Na2AgAl3O6 (C2/m)

This crystal was derived from NaAlO2 (R-3m) by replacing 33.3% of the Na by Ag in an ordered pattern.

Structure relaxed by PBEsol in a DFT program. Also run on that structure: the hybrid PBE0. Relaxed separately: the machine-learned potential MACE-MPA-0 and r2SCAN+D4.

Computing times, on virtual CPUs of a shared Intel Xeon (Granite Rapids) server
Method | k-points | One run
PBEsol | 6×6×5 | 39 s on 1 CPU
r2SCAN+D4 | 6×6×5 | 38 s on 1 CPU
PBE0 | 3×3×3 | 77 s on 1 CPU
MACE-MPA-0 | n/a | under 1 s on 1 CPU
One run is the wall time to compute the 12-atom cell from scratch, at fixed geometry with those k-points, plus any analysis of its bands, orbitals and charges, which differs between methods.

The PBE0 k-mesh misses a band edge, which was reached by a step of 0.13 eV along the PBEsol bands.

The crystal is monoclinic (C2/m). Its primitive cell in fractional coordinates:
a, b, c = 4.995, 4.995, 5.738 Å; α, β, γ = 106.94°, 98.38°, 60°
O 0.3353 0.5586 0.681
O 0.6647 0.8939 0.681
O 0 0.229 0.6803
O 0 0.771 0.3197
O 0.3353 0.1061 0.319
O 0.6647 0.4414 0.319
Ag 0 0 0
Na 0.3334 0.3333 0
Na 0.6666 0.6667 0
Al 0 0.5 0.5
Al 0.3321 0.8339 0.5
Al 0.6679 0.1661 0.5

Na has 6 O at 2.41 to 2.42 Å; Al has 6 O at 1.93 to 1.94 Å; Ag has 6 O at 2.42 to 2.43 Å.

Property | PBEsol | PBE0 | MACE-MPA-0 | r2SCAN+D4
Band gap (eV) | 2.09 | 4.62 | n/a | 2.86
Formation energy (eV/atom) | −2.327 | n/a | −2.392 | −2.552
Volume per atom (Å³) | 9.88 | n/a | 10.31 | 9.76
Bulk modulus (GPa) | 147 | n/a | 140 | n/a
Harmonic-mean electron mass (m_e) | 0.369 | n/a | n/a | 0.407
Harmonic-mean hole mass (m_e) | 1.06 | n/a | n/a | 1.08

In PBEsol the gap is indirect; the valence edge is mainly O p and Ag d; the conduction edge is mainly O s and Ag s.

At 0 K, PBEsol finds no imaginary vibration at the zone centre.